Relaxed structures: C6H5N3OS

In C6H5N3OS at 6 GPa, every S atom was replaced by Se or Te. Each began in the structure of C6H5N3OS, and the atoms and the lattice relaxed at 6 GPa within its symmetry.

C6H5N3OS (P21), at 6 GPa, relaxed in rVV10:
{"group": "P2_1", "cell": {"a": 7.482, "b": 3.336, "c": 10.987, "beta": 97.55}, "sites": [["C", "2a", 0.031, 0.5898, 0.3685], ["C", "2a", 0.0695, 0.3769, 0.8426], ["C", "2a", 0.2338, 0.5899, 0.2414], ["C", "2a", 0.3042, 0.4294, 0.3553], ["C", "2a", 0.3294, 0.6529, 0.1394], ["C", "2a", 0.4809, 0.0377, 0.8407], ["H", "2a", 0.0026, 0.0898, 0.1069], ["H", "2a", 0.0947, 0.1481, 0.5952], ["H", "2a", 0.1277, 0.1505, 0.9075], ["H", "2a", 0.1742, 0.5264, 0.7992], ["H", "2a", 0.4075, 0.0739, 0.9194], ["N", "2a", 0.0584, 0.6922, 0.2531], ["N", "2a", 0.1776, 0.4299, 0.4341], ["N", "2a", 0.389, 0.8918, 0.7415], ["O", "2a", 0.2631, 0.8102, 0.0399], ["S", "2a", 0.4717, 0.7959, 0.6126]]}

C6H5N3OSe (P21), at 6 GPa, relaxed in rVV10:
{"group": "P2_1", "cell": {"a": 7.533, "b": 3.425, "c": 10.978, "beta": 97.64}, "sites": [["C", "2a", 0.0279, 0.5772, 0.3646], ["C", "2a", 0.068, 0.3781, 0.8437], ["C", "2a", 0.2314, 0.5794, 0.2387], ["C", "2a", 0.2976, 0.4068, 0.351], ["C", "2a", 0.3261, 0.6621, 0.1377], ["C", "2a", 0.4833, 0.0576, 0.8487], ["H", "2a", 0.0048, 0.0891, 0.108], ["H", "2a", 0.0956, 0.1391, 0.5982], ["H", "2a", 0.1268, 0.163, 0.9103], ["H", "2a", 0.1717, 0.523, 0.7999], ["H", "2a", 0.4181, 0.1194, 0.93], ["N", "2a", 0.0574, 0.6865, 0.2507], ["N", "2a", 0.1714, 0.4061, 0.4289], ["N", "2a", 0.3805, 0.9043, 0.7575], ["O", "2a", 0.2587, 0.8328, 0.0416], ["Se", "2a", 0.4599, 0.7606, 0.6125]]}

C6H5N3OTe (P21), at 6 GPa, relaxed in rVV10:
{"group": "P2_1", "cell": {"a": 7.52, "b": 3.665, "c": 10.856, "beta": 98.96}, "sites": [["C", "2a", 0.0193, 0.5561, 0.3598], ["C", "2a", 0.0746, 0.3942, 0.841], ["C", "2a", 0.2211, 0.5699, 0.2336], ["C", "2a", 0.2844, 0.3719, 0.3417], ["C", "2a", 0.3137, 0.6789, 0.1338], ["C", "2a", 0.4969, 0.067, 0.8638], ["H", "2a", 0.001, 0.6066, 0.8815], ["H", "2a", 0.1003, 0.1222, 0.6001], ["H", "2a", 0.1369, 0.2154, 0.9156], ["H", "2a", 0.1771, 0.5156, 0.7935], ["H", "2a", 0.4432, 0.1494, 0.948], ["N", "2a", 0.0499, 0.6835, 0.2483], ["N", "2a", 0.1589, 0.3648, 0.4197], ["N", "2a", 0.3843, 0.9018, 0.7808], ["O", "2a", 0.2447, 0.8795, 0.0459], ["Te", "2a", 0.4473, 0.7086, 0.6171]]}
